Ga4PAs2Sb (Amm2)

The starting structure is that of GaAs (F-43m), with 1/4 of the As replaced by P and 1/4 of the As replaced by Sb in one ordered arrangement.

PBEsol: plane-wave DFT (Quantum ESPRESSO), gave the structure
PET-OMat-S: machine-learned potential, relaxed for itself
LAK: meta-GGA DFT (VASP), at the PBEsol geometry

Computing times, on virtual CPUs of a shared server
Method | k-points | One run
PBEsol (Quantum ESPRESSO) | 6×4×4 | 2.5 min on 4 CPUs
LAK (VASP) | 6×4×4 | not given
PET-OMat-S | n/a | under 1 s on 1 CPU
One run is the wall time to compute the 8-atom cell from scratch, at fixed geometry with those k-points, plus any analysis of its bands, orbitals and charges, which differs between methods.

The formation energy's elemental references include orthorhombic P.

data_Ga4PAs2Sb
_symmetry_space_group_name_H-M 'Amm2'
_symmetry_Int_Tables_number 38
_cell_length_a 4.047
_cell_length_b 8.11
_cell_length_c 11.448
_cell_angle_alpha 90
_cell_angle_beta 90
_cell_angle_gamma 90
loop_
_atom_site_label
_atom_site_fract_x
_atom_site_fract_y
_atom_site_fract_z
P1 0.5 0 0.3743
Ga1 0 0 0.0103
Ga2 0.5 0.2353 0.2483
Ga3 0 0 0.4942
As1 0 0.2506 0.1252
Sb1 0.5 0 0.8741

At 0 K, PET-OMat-S finds no imaginary vibration in a supercell of 16 atoms.

Property | Method and value
Band gap (eV) | PBEsol gives 0.00, LAK gives 0.48
Formation energy (eV/atom) | PBEsol gives −0.242, PET-OMat-S gives −0.264
Volume per atom (Å³) | PBEsol gives 23.49, PET-OMat-S gives 24.59
Bulk modulus (GPa) | PET-OMat-S gives 57

It has no band gap in PBEsol.